Zr2AlB (R-3m)

Zr2AlB was derived from Zr2GaC (R-3m) by replacing C by B, then replacing Ga by Al.

The geometry is from r2SCAN (our DFT code, 500 eV cutoff) under symmetry constraints. Single-point runs followed with the hybrid HSE06 (our DFT code). Values from PBEsol (GPAW) and PBEsol+SOC (our DFT code) follow a separate relaxation.

Computing times, on virtual CPUs of a shared AMD EPYC server
Method | k-points | One run
r2SCAN (our DFT code) | 12×12×12 | 34 s on 1 CPU
r2SCAN (GPAW) | 12×12×12 | not given
PBEsol (GPAW) | 12×12×12 | not given
PBEsol+SOC (our DFT code) | 12×12×12 | 60 s on 1 CPU
r2SCAN+rVV10 (our DFT code) | 12×12×12 | 21 s on 1 CPU
TASK (VASP) | 12×12×12 | not given
HISS (our DFT code) | 10×10×10 | 36 s on 6 CPUs
HSE06 (our DFT code) | 10×10×10 | 34 s on 6 CPUs
RPA@r2SCAN (VASP) | n/a | not given
One run is the wall time to compute the 4-atom cell from scratch, at fixed geometry with those k-points, plus any analysis of its bands, orbitals and charges, which differs between methods. The RPA's time for a cell covers about twenty starts of its program, on the primitive cell and several k-meshes, which count as one run.

The Fermi velocity is from interpolated bands, which at times puts it 10 to 20% too low. HSE06 tends to make a metal's bands too wide and its moments too large, so a GGA is often nearer to measurement. The density of states is a broadened average over interpolated bands, and can be 20% or more from the value at the Fermi level itself.

data_Zr2AlB
_symmetry_space_group_name_H-M 'R-3m'
_symmetry_Int_Tables_number 166
_cell_length_a 3.417
_cell_length_b 3.417
_cell_length_c 21.775
_cell_angle_alpha 90
_cell_angle_beta 90
_cell_angle_gamma 120
loop_
_atom_site_label
_atom_site_fract_x
_atom_site_fract_y
_atom_site_fract_z
B1 0 0 0.5
Al1 0 0 0
Zr1 0 0 0.2278

Property | r2SCAN | HSE06 | PBEsol | PBEsol+SOC
Formation energy (eV/atom) | −0.418 | n/a | −0.385 | −0.381
Volume per atom (Å³) | 18.35 | n/a | 17.76 | 17.80
Density of states at E_F (states/eV per atom) | 0.54 | 0.47 | 0.59 | 0.59
Mean Fermi velocity (10⁵ m/s) | 4.1 | 4.6 | 3.8 | 3.8

It has no band gap in r2SCAN. It has none in HISS or HSE06 either.

At 0 K, the machine-learned potential MACE-MPA-0 finds it unstable, with imaginary vibration in a supercell of 64 atoms (down to 49i cm⁻¹). The RPA's numerical error is about 5 meV per atom in a crystal with a clear gap and 15 in one without, or at times three times that, so it doesn't resolve smaller differences. In RPA@r2SCAN (VASP), at the r2SCAN geometry, this crystal's formation energy from the elements is −0.416 eV/atom.